Relaxed structures: BN

In BN, every B atom was replaced by Al or Ga. Each began in the structure of BN, and the atoms and the lattice relaxed within its symmetry.

AlN (P-6m2), unstable to distortion according to a learned potential, relaxed in r2SCAN+rVV10 (our DFT code):
{"group": "P-6m2", "cell": {"a": 3.128, "c": 5.596}, "sites": [["Al", "1a", 0, 0, 0], ["Al", "1d", "1/3", "2/3", 0.5], ["N", "1c", "1/3", "2/3", 0], ["N", "1f", "2/3", "1/3", 0.5]]}

AlN (P-6m2), unstable to distortion according to a learned potential, relaxed in LDA (our DFT code):
{"group": "P-6m2", "cell": {"a": 3.125, "c": 5.269}, "sites": [["Al", "1a", 0, 0, 0], ["Al", "1d", "1/3", "2/3", 0.5], ["N", "1c", "1/3", "2/3", 0], ["N", "1f", "2/3", "1/3", 0.5]]}

GaN (P-6m2), unstable to distortion according to a learned potential, relaxed in rVV10 (Quantum ESPRESSO):
{"group": "P-6m2", "cell": {"a": 3.245, "c": 6.224}, "sites": [["Ga", "1a", 0, 0, 0], ["Ga", "1d", "1/3", "2/3", 0.5], ["N", "1c", "1/3", "2/3", 0], ["N", "1f", "2/3", "1/3", 0.5]]}

GaN (P-6m2), unstable to distortion according to a learned potential, relaxed in LDA (our DFT code):
{"group": "P-6m2", "cell": {"a": 3.174, "c": 5.818}, "sites": [["Ga", "1a", 0, 0, 0], ["Ga", "1d", "1/3", "2/3", 0.5], ["N", "1c", "1/3", "2/3", 0], ["N", "1f", "2/3", "1/3", 0.5]]}
